Crystal record: CoPtB2 (Amm2)

This crystal was built from CoNiB2 (Amm2; itself made from NiB by substitution) by replacing Ni by Pt.

Method
The geometry is from PBE (VASP, 520 eV cutoff) under symmetry constraints. Values from the machine-learned potential SevenNet-l3i5 follow a separate relaxation.

Computing times, on virtual CPUs of a shared server
Method | k-points | One run
PBE (VASP) | 13×14×14 | 2.4 min on 1 CPU
r2SCAN (VASP) | 13×14×14 | 3.5 min on 4 CPUs
SevenNet-l3i5 | n/a | under 1 s on 1 CPU
One run is the wall time to compute the 4-atom cell from scratch, at fixed geometry with those k-points, plus any analysis of its bands, orbitals and charges, which differs between methods.

A machine-learned potential finds that this structure, once disturbed, distorts and gains at least 19 meV per atom. The density of states is a broadened average over interpolated bands, and can be 20% or more from the value at the Fermi level itself. The properties listed below are for a state with no moment on Co. The Fermi velocity is from interpolated bands, which at times puts it 10 to 20% too low.

Structure
data_CoPtB2
_symmetry_space_group_name_H-M 'Amm2'
_symmetry_Int_Tables_number 38
_cell_length_a 3.136
_cell_length_b 3.186
_cell_length_c 7.503
_cell_angle_alpha 90
_cell_angle_beta 90
_cell_angle_gamma 90
loop_
_atom_site_label
_atom_site_fract_x
_atom_site_fract_y
_atom_site_fract_z
B1 0.5 0 0.5689
B2 0 0 0.4387
Co1 0 0 0.1426
Pt1 0.5 0 0.8498

Stability
At 0 K, SevenNet-l3i5 finds it unstable, with imaginary vibration at the zone centre (down to 167i cm⁻¹).

Properties
Property | PBE | SevenNet-l3i5
Formation energy (eV/atom) | −0.101 | −0.043
Volume per atom (Å³) | 9.37 | 9.52
Density of states at E_F (states/eV per atom) | 0.44 | n/a
Mean Fermi velocity (10⁵ m/s) | 3.8 | n/a

It has no band gap in PBE, and the states at the Fermi level are mainly Co d and Pt d.